Computed properties of Ba3ZnInGe2 (C2/c)

This crystal was modelled from Ba3Al2Ge2 (Immm) by replacing Al by Zn, then replacing 50% of the Zn by In in an ordered pattern.

r2SCAN: meta-GGA DFT (our DFT code), gave the structure
HSE06: hybrid DFT (our DFT code), at the r2SCAN geometry
PBEsol: plane-wave DFT (our DFT code), relaxed for itself
PET-MAD-S 1.6: machine-learned potential, relaxed for itself

Computing times, on virtual CPUs of a shared AMD EPYC server
Method | k-points | One run
r2SCAN (our DFT code) | 5×5×5 | 2.2 min on 2 CPUs
r2SCAN (VASP) | 5×5×5 | not given
PBEsol (our DFT code) | 5×5×5 | 2.2 min on 1 CPU
r2SCAN+SOC (our DFT code) | 5×5×5 | 3.1 min on 6 CPUs
HSE06 (our DFT code) | 5×5×5 | 1.7 min on 12 CPUs
PET-MAD-S 1.6 | n/a | under 1 s on 1 CPU
One run is the wall time to compute the 14-atom cell from scratch, at fixed geometry with those k-points, plus any analysis of its bands, orbitals and charges, which differs between methods.

HSE06 tends to make a metal's bands too wide and its moments too large, so a GGA is often nearer to measurement. The density of states is a broadened average over interpolated bands, and can be 20% or more from the value at the Fermi level itself.

Method | Formation energy (eV/atom) | Volume per atom (Å³) | Bulk modulus (GPa) | Density of states within 0.4 eV of E_F (states/eV per atom)
r2SCAN | −0.597 | 32.97 | n/a | 0.52
HSE06 | n/a | n/a | n/a | 0.44
PBEsol | −0.502 | 31.45 | n/a | 0.62
PET-MAD-S 1.6 | −0.632 | 32.60 | 35 | n/a

It has no band gap in r2SCAN. It has none in HSE06 either.

At 0 K, PET-MAD-S 1.6 finds no imaginary vibration in a supercell of 56 atoms.

The crystal is monoclinic (C2/c). Its primitive cell in POSCAR format:
Ba3ZnInGe2
1.0
4.489 5.0714 0
4.4888 -5.0713 0
-2.2445 -2.5357 -10.1367
In Zn Ge Ba
2 2 4 6
Direct
0.0616 0.5 0.1232
0.4384 0 0.8768
0.5704 0 0.1407
0.9296 0.5 0.8593
0.3927 0.756 0.2737
0.881 0.244 0.2737
0.1073 0.744 0.7263
0.619 0.256 0.7263
0 0 0.9999
0.5 0.5 0.0001
0.5667 0.7489 0.6319
0.0652 0.2511 0.6319
0.9333 0.7511 0.3681
0.4348 0.2489 0.3681